Relaxed structures: TiO2

In TiO2, one Ti atom in 8 was replaced by Fe, Ga or Ta. All runs used one cell of 24 atoms, in which the atoms and the lattice relaxed.

Fe substituting for Ti in TiO2 (P42/mnm), 1 in 8, spin-polarized, relaxed in LDA:
{"group": "Immm", "cell": {"a": 6.396, "b": 6.403, "c": 11.584}, "sites": [["Fe", "2d", 0, 0.5, 0], ["O", "4e", 0.1971, 0, 0], ["O", "4f", 0.201, 0, 0.5], ["O", "8l", 0, 0.3042, 0.3735], ["O", "8l", 0, 0.307, 0.1186], ["O", "8m", 0.1963, 0, 0.2495], ["Ti", "2b", 0, 0.5, 0.5], ["Ti", "4i", 0, 0, 0.124], ["Ti", "4i", 0, 0, 0.3758], ["Ti", "4j", 0, 0.5, 0.2473]]}

Ga substituting for Ti in TiO2 (P42/mnm), 1 in 8, relaxed in LDA:
{"group": "Immm", "cell": {"a": 6.424, "b": 6.429, "c": 11.687}, "sites": [["Ga", "2d", 0, 0.5, 0], ["O", "4g", 0, 0.1955, 0], ["O", "4h", 0, 0.1971, 0.5], ["O", "8l", 0, 0.1972, 0.2496], ["O", "8m", 0.1963, 0.5, 0.375], ["O", "8m", 0.1999, 0.5, 0.1269], ["Ti", "2b", 0, 0.5, 0.5], ["Ti", "4i", 0, 0, 0.1229], ["Ti", "4i", 0, 0, 0.3746], ["Ti", "4j", 0, 0.5, 0.2477]]}

Ta substituting for Ti in TiO2 (P42/mnm), 1 in 8, spin-polarized, relaxed in LDA:
{"group": "Immm", "cell": {"a": 6.466, "b": 6.492, "c": 11.726}, "sites": [["O", "4e", 0.196, 0, 0], ["O", "4f", 0.1952, 0, 0.5], ["O", "8l", 0, 0.302, 0.1265], ["O", "8l", 0, 0.3025, 0.3756], ["O", "8m", 0.1967, 0, 0.2502], ["Ta", "2d", 0, 0.5, 0], ["Ti", "2b", 0, 0.5, 0.5], ["Ti", "4i", 0, 0, 0.1244], ["Ti", "4i", 0, 0, 0.3713], ["Ti", "4j", 0, 0.5, 0.2567]]}
